Trigonal HfNb2C3 from first principles

The starting structure is a calculated one from the Open Quantum Materials Database.

How was it computed?
Structure relaxed by r2SCAN in our DFT code. Relaxed separately: PBEsol (our DFT code).

Computing times, on virtual CPUs of a shared AMD EPYC server
Method | k-points | One run
r2SCAN (our DFT code) | 12×12×5 | 33 s on 1 CPU
PBEsol (our DFT code) | 12×12×5 | 23 s on 1 CPU
LAK (VASP) | 12×12×5 | not given
HSE06 (our DFT code) | 10×10×4 | 44 s on 2 CPUs
HISS+SOC (our DFT code) | 10×10×4 | 88 s on 12 CPUs
PBEsol+DMFT (w2dynamics) | 18×18×6 | not given
One run is the wall time to compute the 6-atom cell from scratch, at fixed geometry with those k-points, plus any analysis of its bands, orbitals and charges, which differs between methods. DMFT's k-points and times are for primitive cells, which can have fewer atoms, and one run covers its bands and all the iterations of its loop.

The formation energy's elemental references include diamond-cubic C. The plasma energy is the unscreened one, from the bands' slopes on the Fermi surface, which was sampled on a fine grid of its own, and not on the k-mesh. It is not the plasmon's energy, which is shifted by transitions between bands. Among metals that have been measured, Drude fits to optical data mostly come within 10% of such values for simple and noble metals. They are up to about 40% lower for transition metals and their compounds, and lower still for strongly correlated ones. The mean over directions is a root mean square. Spin-orbit coupling can matter with Hf: in tests on metals with 5d elements, it lowered the plasma energy by 5% typically and 17% at most. The resistivity is only the part that phonons cause in a perfect, ordered crystal, by the Boltzmann equation with harmonic phonons and no thermal expansion. In tests, half of 74 compounds measured 1.1 to 2 times r2SCAN's value, or 1.2 to 2.1 times PBEsol's, in part from their defects. A quarter measured more, carbides often several times as much, and a few about a third less than was computed. Spin-orbit coupling is left out, and can matter with Hf: in tests with Ta, W, Re, Ir and Pt, leaving it out put the resistivity 4 to 36% low. The mean over directions is the inverse of the mean conductivity, and is near a polycrystal's value.

Where are the atoms?
The crystal is trigonal (P-3m1). Its primitive cell in JSON:
{"lattice_angstrom": [[3.2073, 0.0, 0.0], [-1.6037, 2.7776, 0.0], [0.0, 0.0, 7.8353]], "species": ["C", "C", "C", "Nb", "Nb", "Hf"], "fractional": [[0.0, 0.0, 0.5], [0.3333, 0.6667, 0.828], [0.6667, 0.3333, 0.172], [0.3333, 0.6667, 0.34], [0.6667, 0.3333, 0.66], [0.0, 0.0, 0.0]]}

What does the calculation predict?
Property | r2SCAN | PBEsol
Formation energy (eV/atom) | −0.860 | −0.773
Volume per atom (Å³) | 11.63 | 11.39
Resistivity from phonons at 300 K (mean over directions), in μΩ cm | 28.6 | 21.7
Drude plasma energy (mean over directions), in eV | 5.30 | 5.42

It has no band gap in r2SCAN, and the states at the Fermi level are mainly Nb d and C p. It has none in HSE06 or HISS+SOC either. Dynamical mean-field theory (PBEsol+DMFT in w2dynamics; U = 3 eV and J = 0.48 eV on Nb d) describes the paramagnet at 600 K. Such results depend on U and J. The paramagnet is a Fermi liquid. It has a mass enhancement of 1.0 and no large unscreened d moment.

What is known of its stability?
At 0 K, r2SCAN finds no imaginary vibration in a supercell of 300 atoms.